Relaxed structures from a DFT study of Br on N's site in Si3N4 (P63/m)

They can include metastable forms and reference structures, such as a clean host or a free molecule. Learned potentials proposed many of the starting structures, and made any amorphous part.

A periodic cell (BrN95Si72, charge +2), relaxed in r2SCAN:
168
Lattice="0 13.1731 0 11.4083 6.5866 0 -3.8028 6.5866 -11.6244" pbc="T T T"
N -2.388 8.425 -10.895
N 1.038 10.989 -10.895
N 3.803 10.98 -10.896
Si 5.394 11.643 -10.896
Si -1.7 11.921 -10.894
Si 2.434 12.026 -10.896
N 5.193 13.37 -10.895
N -2.296 13.482 -10.895
N 1.354 15.128 -10.894
Si 7.371 15.276 -10.893
Si -0.213 15.862 -10.892
N -2.788 17.614 -10.894
N 0 17.567 -10.892
N 4.686 17.62 -10.896
Br 7.606 17.566 -10.894
Si 1.584 18.235 -10.892
Si -1.37 18.604 -10.892
Si 5.74 18.916 -10.894
N 1.436 19.958 -10.894
N 5.178 21.754 -10.895
Si 3.582 22.445 -10.896
N -1.381 6.362 -9.425
Si -1.54 8.068 -9.41
N 0.025 8.769 -9.446
N 2.793 8.763 -9.44
Si 0.295 10.462 -9.413
N 6.229 11.213 -9.44
N -1.25 11.278 -9.407
N 2.388 12.965 -9.44
Si 5.11 14.278 -9.414
Si -2.411 14.395 -9.41
Si 2.179 14.682 -9.437
N 6.588 15.207 -9.407
N -1.013 15.386 -9.425
N 3.778 15.358 -9.446
Si 3.953 17.064 -9.41
N 2.396 17.779 -9.425
N 6.072 19.628 -9.407
Si 1.409 20.896 -9.437
Si 6.006 21.373 -9.413
N 7.608 21.986 -9.446
Si 7.821 23.708 -9.438
Si -1.377 5.424 -7.969
N -2.404 8.573 -7.999
Si 3.582 9.274 -7.976
N 1.065 10.97 -7.965
N 3.803 10.98 -7.992
N 8.622 11.007 -7.981
Si 5.392 11.641 -7.976
Si -2.2 11.677 -7.98
Si 2.437 12.025 -7.976
N -2.416 13.394 -7.999
N 5.164 13.357 -7.965
N 1.37 15.14 -7.981
Si 7.409 15.831 -7.98
Si -0.203 15.859 -7.969
N 0 17.567 -7.957
N 4.822 17.56 -7.999
N 7.606 17.567 -8.026
Si 1.581 18.244 -7.969
Si 6.202 18.605 -7.98
N 1.418 19.966 -7.981
N 5.182 21.787 -7.965
N -1.41 6.385 -6.529
Si 1.384 7.743 -6.528
Si -1.584 8.108 -6.53
N 0.003 8.784 -6.536
N 2.785 8.759 -6.531
Si 0.221 10.498 -6.525
Si 7.816 10.503 -6.529
N -1.367 11.212 -6.544
N 6.236 11.208 -6.532
N 2.389 12.973 -6.531
Si 5.177 14.324 -6.525
Si 2.21 14.694 -6.528
N -1.019 15.349 -6.528
N 6.59 15.342 -6.544
N 3.802 15.369 -6.536
Si 4.009 17.082 -6.53
N 2.431 17.792 -6.529
N 6.187 19.559 -6.544
Si 8.985 20.924 -6.53
Si 6.012 21.292 -6.525
N 7.605 21.959 -6.536
N 0.001 4.394 -5.059
Si 1.594 5.069 -5.077
Si -1.381 5.435 -5.077
N 1.405 6.791 -5.078
N 5.175 8.56 -5.078
Si 3.591 9.264 -5.082
N 1.022 11.002 -5.078
N 3.803 10.98 -5.087
N 8.63 10.998 -5.079
Si 5.396 11.654 -5.082
Si 2.423 12.022 -5.082
N 5.213 13.378 -5.078
N 1.375 15.152 -5.078
N 8.981 15.151 -5.09
Si -0.211 15.85 -5.077
Si 7.395 15.85 -5.087
N 4.826 17.585 -5.09
N 7.606 17.567 -5.099
Si 9.199 18.242 -5.087
Si 6.224 18.608 -5.087
N 9.012 19.965 -5.09
N -1.013 2.166 -3.62
N 2.436 4.628 -3.62
N 6.194 6.385 -3.638
Si 1.377 7.751 -3.638
Si 6.012 8.107 -3.633
N -0.002 8.787 -3.63
N 2.781 8.762 -3.631
N 7.605 8.781 -3.63
Si 0.211 10.503 -3.633
Si 7.813 10.494 -3.638
N 6.235 11.204 -3.632
N 2.393 12.974 -3.631
N 9.987 12.972 -3.62
Si 5.187 14.33 -3.633
Si 2.22 14.696 -3.637
Si 9.815 14.704 -3.64
N 6.588 15.349 -3.638
N 3.807 15.372 -3.63
Si 4.022 17.085 -3.64
N 10.036 17.793 -3.637
Si 8.981 20.911 -3.64
Si -0.195 2.659 -2.183
Si 1.601 5.091 -2.183
Si 6.24 5.438 -2.191
N 1.388 6.808 -2.166
N 5.171 8.551 -2.181
Si 3.598 9.272 -2.193
N 1.016 11.011 -2.181
N 3.803 10.98 -2.2
N 8.623 10.975 -2.167
Si 5.386 11.657 -2.193
Si 2.427 12.012 -2.192
Si 10.004 12.018 -2.184
N 5.224 13.379 -2.181
N 1.399 15.158 -2.166
N 8.984 15.199 -2.201
Si 7.385 15.861 -2.191
N 4.867 17.558 -2.201
N 7.606 17.567 -2.179
Si 9.194 18.228 -2.191
N 8.968 19.943 -2.201
N 0 4.394 -2.136
Si 4.097 3.877 -0.753
N 2.553 4.692 -0.757
Si 8.913 7.691 -0.752
Si 1.392 7.81 -0.755
N 10.392 8.62 -0.757
Si 7.754 10.477 -0.755
N 9.873 13.041 -0.757
Si 2.264 14.654 -0.755
Si 9.808 14.786 -0.753
N 6.192 6.378 -0.728
Si 5.982 8.097 -0.726
N 0.001 8.813 -0.72
N 2.791 8.801 -0.735
N 7.581 8.771 -0.72
Si 0.216 10.535 -0.726
N 6.197 11.192 -0.735
N 2.422 12.947 -0.735
Si 5.212 14.309 -0.726
N 3.828 15.356 -0.72
N 6.595 15.35 -0.727
N 10.032 17.799 -0.727

A periodic cell (BrN95Si72), relaxed in r2SCAN:
168
Lattice="0 13.1731 0 11.4083 6.5866 0 -3.8028 6.5866 -11.6244" pbc="T T T"
N -2.322 8.52 -10.895
N 1.052 10.991 -10.897
N 3.805 10.974 -10.9
Si 5.39 11.676 -10.899
Si -1.887 11.832 -10.894
Si 2.444 12.032 -10.897
N 5.018 13.371 -10.899
N -2.34 13.457 -10.895
Si 7.479 14.219 -10.896
N 1.35 15.135 -10.894
Si -0.224 15.863 -10.889
Br 7.569 17.344 -10.896
N -2.751 17.538 -10.896
N -0.013 17.569 -10.894
N 4.682 17.649 -10.9
Si 1.572 18.236 -10.896
Si -1.393 18.618 -10.894
Si 5.907 18.811 -10.9
N 1.437 19.961 -10.899
N 5.187 21.748 -10.902
Si 3.596 22.44 -10.903
N -1.352 6.372 -9.425
Si -1.52 8.102 -9.448
N 0.057 8.785 -9.43
Si 0.283 10.485 -9.425
N 6.219 11.211 -9.445
N -1.268 11.277 -9.414
N 2.366 12.967 -9.436
Si 5.115 14.303 -9.419
Si -2.421 14.373 -9.416
Si 2.18 14.689 -9.436
N 6.62 15.106 -9.442
N -1.015 15.365 -9.419
N 3.766 15.378 -9.435
Si 3.958 17.08 -9.427
N 2.387 17.781 -9.43
N 6.117 19.607 -9.417
Si 1.417 20.9 -9.441
Si 6.009 21.343 -9.427
N 2.811 21.923 -9.447
N 7.604 21.981 -9.437
Si 7.814 23.705 -9.447
Si 7.396 15.775 -8.067
Si -1.379 5.431 -7.98
N -2.384 8.573 -8.013
Si 3.585 9.264 -7.984
N 1.054 10.979 -7.965
N 3.793 10.97 -7.992
N 8.618 11.01 -7.988
Si 5.378 11.647 -7.987
Si -2.213 11.654 -7.986
Si 2.431 12.027 -7.977
N 5.102 13.348 -7.965
N -2.425 13.38 -7.994
N 1.365 15.139 -7.974
Si -0.211 15.85 -7.962
N 7.603 17.538 -8.02
N -0.008 17.56 -7.956
N 4.813 17.576 -8.003
Si 1.575 18.237 -7.974
Si 6.219 18.59 -7.99
N 1.422 19.961 -7.984
N 5.181 21.766 -7.975
N 6.597 15.323 -6.57
N -1.406 6.381 -6.53
Si 1.383 7.738 -6.533
Si -1.586 8.106 -6.55
N 0.006 8.78 -6.532
N 2.785 8.753 -6.535
Si 0.216 10.495 -6.529
Si 7.811 10.504 -6.537
N -1.372 11.205 -6.54
N 6.228 11.207 -6.54
N 2.378 12.971 -6.525
Si 5.176 14.32 -6.54
Si 2.207 14.694 -6.523
N -1.023 15.342 -6.515
N 3.799 15.371 -6.532
Si 4.008 17.082 -6.539
N 2.425 17.786 -6.53
N 6.193 19.552 -6.549
Si 8.981 20.915 -6.532
Si 6.013 21.282 -6.535
N 7.604 21.958 -6.538
N -0.004 4.384 -5.061
Si 1.588 5.06 -5.078
Si -1.381 5.43 -5.081
N 1.404 6.785 -5.082
N 5.174 8.556 -5.086
Si 3.589 9.259 -5.086
N 1.016 10.998 -5.077
N 3.799 10.976 -5.09
N 8.623 10.998 -5.084
Si 5.39 11.655 -5.09
Si 2.418 12.02 -5.079
N 5.207 13.376 -5.083
N 1.376 15.149 -5.07
N 8.983 15.144 -5.101
Si -0.215 15.837 -5.052
Si 7.393 15.838 -5.116
N 4.821 17.583 -5.095
N 7.602 17.558 -5.102
Si 9.193 18.238 -5.087
Si 6.223 18.602 -5.094
N 9.002 19.961 -5.09
N 6.591 15.344 -3.653
N -1.009 2.147 -3.598
N 2.434 4.623 -3.625
N 6.185 6.382 -3.647
Si 1.373 7.741 -3.637
Si 6.011 8.105 -3.637
N -0.003 8.784 -3.634
N 2.778 8.756 -3.635
N 7.602 8.783 -3.64
Si 0.205 10.503 -3.627
Si 7.81 10.495 -3.637
N 6.226 11.199 -3.639
N 2.393 12.972 -3.631
N 9.995 12.965 -3.625
Si 5.189 14.329 -3.639
Si 2.216 14.698 -3.62
Si 9.814 14.695 -3.648
N 3.809 15.369 -3.637
Si 4.02 17.082 -3.64
N 10.03 17.793 -3.635
Si 8.979 20.906 -3.632
Si 1.59 5.066 -2.179
Si 6.234 5.439 -2.193
N 1.385 6.795 -2.174
N 5.167 8.55 -2.188
Si 3.591 9.264 -2.191
N 1.012 11.012 -2.178
N 3.796 10.974 -2.204
N 8.614 10.99 -2.174
Si 5.379 11.653 -2.195
Si 2.423 12.02 -2.183
Si 10.022 12.002 -2.184
N 5.228 13.377 -2.188
N 1.419 15.161 -2.155
N 8.984 15.178 -2.206
Si 7.389 15.851 -2.201
N 4.855 17.568 -2.204
N 7.596 17.557 -2.186
Si 9.18 18.233 -2.187
N 8.904 19.934 -2.208
Si -0.209 2.602 -2.102
N -0.003 4.366 -2.148
N 2.536 4.693 -0.752
Si 8.918 7.717 -0.753
N 9.919 13.021 -0.758
Si 9.811 14.757 -0.753
Si 4.085 3.899 -0.744
N 6.17 6.381 -0.735
Si 1.381 7.788 -0.749
Si 5.983 8.102 -0.727
N 10.423 8.519 -0.728
N -0.002 8.808 -0.734
N 2.789 8.78 -0.735
N 7.569 8.791 -0.737
Si 0.209 10.532 -0.72
Si 7.76 10.494 -0.748
N 6.188 11.194 -0.739
N 2.449 12.959 -0.738
Si 5.219 14.315 -0.732
Si 2.282 14.689 -0.719
N 6.613 15.338 -0.736
N 3.859 15.372 -0.738
N 10.021 17.798 -0.729

A periodic cell (BrN95Si72, charge +1, atomic moments summing to 0.5 μB), relaxed in r2SCAN:
168
Lattice="0 13.1731 0 11.4083 6.5866 0 -3.8028 6.5866 -11.6244" pbc="T T T"
N -2.357 8.468 -10.896
N 1.044 10.99 -10.897
N 3.801 10.98 -10.899
Si 5.387 11.65 -10.898
Si -1.858 11.857 -10.896
Si 2.432 12.029 -10.898
N 5.137 13.376 -10.898
N -2.33 13.471 -10.897
Si 7.391 14.498 -10.896
N 1.351 15.131 -10.895
Si -0.22 15.859 -10.891
Br 7.57 17.383 -10.897
N -2.78 17.593 -10.896
N -0.006 17.565 -10.894
N 4.687 17.641 -10.898
Si 1.578 18.236 -10.895
Si -1.376 18.609 -10.894
Si 5.874 18.838 -10.898
N 1.431 19.96 -10.897
N 5.185 21.761 -10.899
Si 3.589 22.442 -10.901
N -1.376 6.366 -9.426
Si -1.526 8.086 -9.432
N 0.041 8.78 -9.443
N 2.802 8.755 -9.445
Si 0.279 10.481 -9.424
N 6.226 11.223 -9.443
N -1.271 11.274 -9.417
N 2.382 12.968 -9.441
Si 5.099 14.292 -9.403
Si -2.42 14.381 -9.417
Si 2.178 14.688 -9.437
N 6.616 15.117 -9.429
N -1.017 15.376 -9.423
N 3.77 15.374 -9.442
Si 3.957 17.081 -9.424
N 2.389 17.781 -9.429
N 6.102 19.616 -9.413
Si 1.412 20.9 -9.441
Si 6.006 21.353 -9.423
N 7.603 21.986 -9.442
Si 7.816 23.706 -9.441
Si -1.38 5.427 -7.973
N -2.389 8.572 -8.008
Si 3.583 9.266 -7.982
N 1.053 10.979 -7.97
N 3.795 10.972 -7.994
N 8.618 11.008 -7.984
Si 5.38 11.643 -7.979
Si -2.211 11.661 -7.987
Si 2.432 12.026 -7.979
N 5.114 13.348 -7.959
N -2.425 13.385 -7.999
N 1.365 15.139 -7.978
Si 7.407 15.795 -8.035
Si -0.211 15.854 -7.965
N 7.601 17.545 -8.022
N -0.006 17.564 -7.957
N 4.819 17.566 -8.004
Si 1.577 18.241 -7.973
Si 6.213 18.597 -7.987
N 1.417 19.964 -7.985
N 5.181 21.775 -7.972
N 6.593 15.328 -6.565
N -1.409 6.383 -6.528
Si 1.382 7.74 -6.533
Si -1.585 8.107 -6.541
N 0.004 8.782 -6.535
N 2.784 8.754 -6.535
Si 0.215 10.497 -6.531
Si 7.812 10.502 -6.532
N -1.373 11.208 -6.545
N 6.231 11.207 -6.536
N 2.381 12.971 -6.529
Si 5.173 14.322 -6.53
Si 2.206 14.693 -6.526
N -1.023 15.345 -6.52
N 3.798 15.37 -6.534
Si 4.008 17.082 -6.537
N 2.426 17.789 -6.53
N 6.189 19.555 -6.547
Si 8.981 20.917 -6.535
Si 6.012 21.285 -6.532
N 7.603 21.958 -6.538
N -0.004 4.387 -5.061
Si 1.588 5.064 -5.078
Si -1.383 5.431 -5.079
N 1.403 6.788 -5.081
N 5.172 8.557 -5.084
Si 3.588 9.261 -5.085
N 1.016 10.999 -5.08
N 3.799 10.977 -5.09
N 8.624 10.997 -5.08
Si 5.391 11.654 -5.086
Si 2.418 12.02 -5.082
N 5.208 13.377 -5.08
N 1.373 15.15 -5.074
N 8.981 15.146 -5.097
Si -0.216 15.842 -5.06
Si 7.392 15.841 -5.107
N 4.821 17.583 -5.094
N 7.602 17.561 -5.101
Si 9.193 18.24 -5.09
Si 6.221 18.604 -5.092
N 9.004 19.963 -5.094
N -1.011 2.152 -3.602
N 2.433 4.625 -3.623
N 6.187 6.381 -3.644
Si 1.373 7.745 -3.637
Si 6.009 8.105 -3.636
N -0.005 8.785 -3.634
N 2.778 8.759 -3.635
N 7.601 8.782 -3.637
Si 0.206 10.502 -3.633
Si 7.81 10.495 -3.636
N 6.229 11.201 -3.635
N 2.392 12.973 -3.633
N 9.99 12.968 -3.623
Si 5.187 14.329 -3.635
Si 2.218 14.697 -3.63
Si 9.813 14.698 -3.644
N 6.589 15.345 -3.648
N 3.808 15.371 -3.634
Si 4.019 17.084 -3.64
N 10.031 17.793 -3.639
Si 8.977 20.908 -3.641
Si 1.591 5.075 -2.181
Si 6.235 5.438 -2.193
N 1.384 6.8 -2.172
N 5.166 8.55 -2.186
Si 3.591 9.268 -2.192
N 1.012 11.011 -2.182
N 3.797 10.977 -2.202
N 8.62 10.981 -2.169
Si 5.381 11.655 -2.194
Si 2.422 12.016 -2.191
Si 10.015 12.009 -2.183
N 5.223 13.378 -2.184
N 1.414 15.159 -2.161
N 8.984 15.188 -2.203
Si 7.386 15.853 -2.198
N 4.855 17.567 -2.2
N 7.598 17.559 -2.183
Si 9.182 18.229 -2.193
N 8.916 19.935 -2.212
Si -0.198 2.623 -2.133
N -0.005 4.373 -2.145
N 2.532 4.689 -0.751
Si 8.902 7.705 -0.768
Si 1.383 7.796 -0.751
N 9.904 13.03 -0.758
Si 9.809 14.767 -0.751
Si 4.081 3.895 -0.746
N 6.186 6.381 -0.731
Si 5.981 8.101 -0.728
N 10.42 8.529 -0.74
N -0.002 8.813 -0.729
N 2.786 8.79 -0.735
N 7.573 8.786 -0.729
Si 0.21 10.533 -0.726
Si 7.759 10.494 -0.748
N 6.191 11.194 -0.737
N 2.427 12.952 -0.738
Si 5.214 14.314 -0.729
Si 2.277 14.673 -0.737
N 6.604 15.342 -0.732
N 3.843 15.368 -0.726
N 10.028 17.81 -0.73

A periodic cell (BrN47Si36, charge +2), relaxed in HSE06:
84
Lattice="3.8028 -6.5866 5.8122 -7.6055 0 5.8122 -3.8028 -6.5866 -5.8122" pbc="T T T"
N -2.795 -8.782 -2.166
N -6.248 -6.414 -2.165
N -2.411 -4.547 -2.215
N -1.03 -11.152 -0.762
Si -3.661 -9.286 -0.756
N -1.544 -6.718 -0.76
N -5.218 -8.573 -0.736
N -8.996 -6.817 -0.735
Si -6.215 -5.466 -0.723
Si -1.603 -4.975 -0.75
N -4.821 -4.429 -0.74
N -1.374 -1.96 -0.74
Si -0.247 -11.073 0.722
N -7.613 -8.786 0.741
Br -0.008 -8.786 0.733
N -2.928 -8.726 0.721
Si -6.029 -8.122 0.729
Si -8.981 -7.746 0.729
Si -1.87 -7.434 0.724
N -6.183 -6.399 0.731
N -2.44 -4.595 0.722
Si -4.037 -3.907 0.719
N -3.811 -2.199 0.701
Si -2.219 -1.541 0.718
Si -2.505 -12.078 2.201
Si -5.427 -11.666 2.174
N -1.027 -11.152 2.207
N -3.833 -10.994 2.174
Si -3.65 -9.291 2.2
N -5.211 -8.568 2.201
N -9.004 -6.815 2.2
N -1.546 -6.719 2.208
Si -6.212 -5.452 2.174
Si 1.375 -5.38 2.199
Si -9.158 -5.101 2.2
Si -1.611 -4.977 2.202
N -7.591 -4.408 2.174
N -4.827 -4.417 2.173
N -0.008 -4.369 2.174
Si -7.316 -2.716 2.202
Si 0.207 -2.652 2.174
N -1.382 -1.971 2.173
N -6.222 -11.2 3.646
Si -7.807 -10.511 3.64
Si -0.222 -10.508 3.624
N -2.742 -8.824 3.597
N -0.008 -8.785 3.594
Si -6.022 -8.092 3.642
Si 1.591 -8.11 3.623
Si -9.01 -7.755 3.642
Si -1.393 -7.739 3.624
N -6.218 -6.374 3.645
N 1.326 -6.399 3.596
N -2.44 -4.566 3.648
Si -4.03 -3.894 3.624
N -6.547 -2.202 3.648
N -3.81 -2.199 3.597
Si -2.233 -1.541 3.624
Si -5.169 -1.162 3.625
N -7.614 -8.786 3.696
Si -5.353 -11.699 5.057
N -3.787 -11 5.089
Si -3.515 -9.31 5.062
N -5.054 -8.491 5.051
N -1.432 -6.795 5.073
Si 1.291 -5.486 5.062
Si -6.221 -5.372 5.055
Si -1.634 -5.069 5.089
N -7.61 -4.366 5.088
N -4.825 -4.381 5.076
N -0.035 -4.405 5.088
Si -7.385 -2.649 5.089
N -6.205 -11.344 6.533
N -2.77 -8.774 6.535
Si -5.511 -7.849 6.535
Si -1.374 -7.736 6.531
N 1.381 -6.4 6.534
N -6.102 -6.288 6.532
N -2.459 -4.631 6.543
Si -4.028 -3.904 6.54
N -6.594 -2.153 6.544
N -5.055 -8.488 8.019
N -1.42 -6.796 7.986
N -4.823 -4.39 8.012

A periodic cell (BrN47Si36, charge +1, net moment 1 μB), relaxed in HSE06:
84
Lattice="3.8028 -6.5866 5.8122 -7.6055 0 5.8122 -3.8028 -6.5866 -5.8122" pbc="T T T"
N -2.798 -8.757 -2.166
N -6.292 -6.407 -2.154
N -2.391 -4.542 -2.218
N -1.508 -6.714 -0.757
Si -1.598 -4.977 -0.752
N -4.802 -4.433 -0.756
N -1 -11.23 -0.744
Si -3.656 -9.253 -0.747
N -5.224 -8.555 -0.737
N -8.993 -6.795 -0.734
Si -6.211 -5.445 -0.724
N -1.376 -1.937 -0.739
Si -0.22 -11.842 0.722
Br -0.043 -8.944 0.732
N -7.619 -8.774 0.738
N -2.926 -8.689 0.721
Si -6.036 -8.104 0.729
Si -8.986 -7.726 0.73
Si -1.735 -7.497 0.722
N -6.188 -6.381 0.732
N -2.427 -4.57 0.717
Si -4.027 -3.898 0.704
N -3.811 -2.186 0.702
Si -2.222 -1.52 0.718
Si -2.511 -12.049 2.216
Si -5.423 -11.642 2.182
N -0.994 -11.229 2.189
N -3.833 -10.96 2.177
Si -3.645 -9.255 2.193
N -5.217 -8.551 2.198
N -8.992 -6.796 2.201
N -1.516 -6.715 2.202
Si -6.206 -5.434 2.175
Si 1.369 -5.379 2.196
Si -9.139 -5.069 2.183
Si -1.608 -4.979 2.194
N -7.572 -4.379 2.178
N -4.813 -4.411 2.166
N -0.009 -4.352 2.177
Si -7.33 -2.678 2.194
Si 0.205 -2.637 2.176
N -1.384 -1.945 2.175
Si -0.214 -10.534 3.574
N -2.753 -8.786 3.6
N -0.016 -8.797 3.6
Si -6.033 -8.089 3.643
Si 1.574 -8.107 3.621
Si -8.999 -7.743 3.64
Si -1.38 -7.729 3.623
N -6.218 -6.364 3.642
N 1.278 -6.402 3.589
N -2.439 -4.562 3.643
Si -4.029 -3.89 3.624
N -6.557 -2.172 3.645
N -3.819 -2.193 3.598
Si -2.244 -1.525 3.626
Si -5.171 -1.14 3.627
N -6.206 -11.182 3.654
Si -7.81 -10.532 3.691
N -7.62 -8.791 3.689
Si 1.284 -5.463 5.046
Si -5.336 -11.663 5.076
N -3.77 -10.967 5.088
Si -3.529 -9.27 5.068
N -5.077 -8.476 5.059
N -1.428 -6.778 5.073
Si -6.224 -5.369 5.061
Si -1.631 -5.051 5.089
N -4.822 -4.377 5.081
N -0.037 -4.375 5.084
N -7.607 -4.35 5.084
Si -7.388 -2.633 5.088
N -6.17 -11.281 6.535
N -2.759 -8.758 6.534
Si -5.67 -7.898 6.536
Si -1.372 -7.718 6.532
N 1.329 -6.379 6.535
N -6.138 -6.284 6.531
N -2.456 -4.612 6.546
N -6.583 -2.159 6.544
Si -4.033 -3.895 6.556
N -5.077 -8.473 8.013
N -1.418 -6.776 7.986
N -4.818 -4.396 8.029

A periodic cell (BrN47Si36), relaxed in HSE06:
84
Lattice="3.8028 -6.5866 5.8122 -7.6055 0 5.8122 -3.8028 -6.5866 -5.8122" pbc="T T T"
N -2.805 -8.739 -2.172
N -6.299 -6.402 -2.161
N -2.388 -4.542 -2.222
Si -3.657 -9.245 -0.75
N -1.496 -6.717 -0.757
Si -1.599 -4.979 -0.758
N -4.794 -4.436 -0.76
N -0.996 -11.239 -0.731
N -5.229 -8.548 -0.739
N -8.977 -6.781 -0.733
Si -6.207 -5.439 -0.734
N -1.385 -1.944 -0.736
Si -0.135 -12.12 0.726
Br -0.049 -8.989 0.73
N -7.629 -8.764 0.737
N -2.932 -8.674 0.718
Si -6.044 -8.098 0.727
Si -9.006 -7.711 0.73
Si -1.704 -7.515 0.72
N -6.185 -6.374 0.729
N -2.425 -4.578 0.716
Si -4.022 -3.897 0.696
N -3.807 -2.188 0.704
Si -2.221 -1.491 0.718
Si -2.495 -12.032 2.2
Si -5.422 -11.633 2.188
N -0.99 -11.232 2.175
N -3.834 -10.95 2.18
Si -3.646 -9.249 2.191
N -5.221 -8.544 2.194
N -8.969 -6.784 2.202
N -1.506 -6.716 2.196
Si -6.204 -5.429 2.175
Si 1.369 -5.381 2.203
Si -9.135 -5.049 2.167
Si -1.606 -4.981 2.192
N -7.559 -4.366 2.19
N -4.806 -4.413 2.164
N -0.009 -4.35 2.18
Si -7.33 -2.665 2.195
Si 0.201 -2.632 2.172
N -1.395 -1.955 2.174
Si -0.224 -10.549 3.545
N -2.761 -8.768 3.599
N -0.02 -8.8 3.6
Si -6.04 -8.093 3.642
Si 1.567 -8.105 3.626
Si -8.994 -7.738 3.634
Si -1.377 -7.726 3.622
N -6.214 -6.364 3.642
N 1.266 -6.401 3.595
N -2.441 -4.564 3.642
Si -4.029 -3.889 3.625
N -3.825 -2.19 3.6
Si -2.249 -1.516 3.621
Si -5.173 -1.128 3.633
N -6.2 -11.172 3.659
Si -7.822 -10.551 3.72
N -7.624 -8.795 3.686
N -6.559 -2.162 3.652
Si -5.332 -11.64 5.093
N -3.756 -10.954 5.079
Si -3.528 -9.258 5.07
N -5.08 -8.47 5.06
N -1.444 -6.774 5.07
Si -6.226 -5.37 5.064
Si 1.3 -5.447 5.061
Si -1.627 -5.046 5.091
N -7.608 -4.35 5.082
N -4.819 -4.383 5.082
N -0.039 -4.363 5.076
Si -7.392 -2.63 5.093
N -6.139 -11.223 6.536
N -2.755 -8.747 6.536
Si -5.705 -7.917 6.538
Si -1.358 -7.708 6.534
N 1.209 -6.382 6.535
N -6.15 -6.292 6.533
N -2.456 -4.603 6.547
N -6.558 -2.208 6.545
Si -4.037 -3.887 6.563
N -5.079 -8.463 8.016
N -1.437 -6.77 7.991
N -4.813 -4.405 8.033

A periodic cell (BrN47Si36, charge +2), relaxed in DD-RSH-CAM:
84
Lattice="3.8028 -6.5866 5.8122 -7.6055 0 5.8122 -3.8028 -6.5866 -5.8122" pbc="T T T"
N -2.802 -8.783 -2.166
N -6.247 -6.409 -2.166
N -2.406 -4.553 -2.215
N -1.023 -11.153 -0.759
Si -3.669 -9.285 -0.756
N -1.548 -6.723 -0.757
N -5.223 -8.569 -0.736
N -8.997 -6.824 -0.736
Si -6.212 -5.461 -0.724
Si -1.6 -4.981 -0.749
N -4.816 -4.426 -0.741
N -1.379 -1.957 -0.741
Si -0.24 -11.076 0.723
N -7.613 -8.786 0.741
Br -0.008 -8.786 0.733
N -2.938 -8.724 0.721
Si -6.032 -8.116 0.729
Si -8.985 -7.752 0.729
Si -1.876 -7.439 0.724
N -6.182 -6.394 0.731
N -2.436 -4.598 0.722
Si -4.031 -3.906 0.718
N -3.811 -2.199 0.701
Si -2.221 -1.536 0.718
Si -2.501 -12.073 2.201
Si -5.424 -11.672 2.173
N -1.021 -11.152 2.205
N -3.833 -10.994 2.175
Si -3.657 -9.29 2.2
N -5.217 -8.564 2.202
N -9.005 -6.821 2.201
N -1.55 -6.724 2.205
Si -6.208 -5.446 2.174
Si 1.379 -5.373 2.199
Si -9.155 -5.108 2.201
Si -1.609 -4.983 2.202
N -7.591 -4.409 2.175
N -4.822 -4.414 2.173
N -0.008 -4.368 2.174
Si -7.322 -2.715 2.202
Si 0.2 -2.652 2.174
N -1.387 -1.968 2.173
N -6.217 -11.206 3.646
Si -7.8 -10.513 3.642
Si -0.215 -10.509 3.623
N -2.749 -8.825 3.597
N -0.008 -8.785 3.593
Si -6.024 -8.085 3.644
Si 1.589 -8.103 3.622
Si -9.015 -7.759 3.644
Si -1.398 -7.744 3.623
N -6.215 -6.368 3.645
N 1.33 -6.392 3.597
N -2.436 -4.569 3.647
Si -4.023 -3.893 3.625
N -6.552 -2.204 3.647
N -3.81 -2.199 3.598
Si -2.236 -1.535 3.624
Si -5.172 -1.168 3.624
N -7.614 -8.786 3.696
Si -5.349 -11.706 5.057
N -3.787 -11 5.088
Si -3.522 -9.309 5.063
N -5.057 -8.485 5.055
N -1.433 -6.801 5.072
Si 1.295 -5.481 5.063
Si -6.216 -5.365 5.056
Si -1.632 -5.074 5.088
N -7.609 -4.366 5.088
N -4.819 -4.378 5.076
N -0.035 -4.405 5.087
Si -7.391 -2.649 5.088
N -6.202 -11.353 6.533
N -2.775 -8.776 6.534
Si -5.513 -7.841 6.536
Si -1.377 -7.741 6.531
N 1.382 -6.395 6.534
N -6.095 -6.279 6.532
N -2.454 -4.634 6.543
Si -4.021 -3.904 6.541
N -6.599 -2.155 6.543
N -5.057 -8.483 8.017
N -1.42 -6.802 7.986
N -4.817 -4.388 8.013
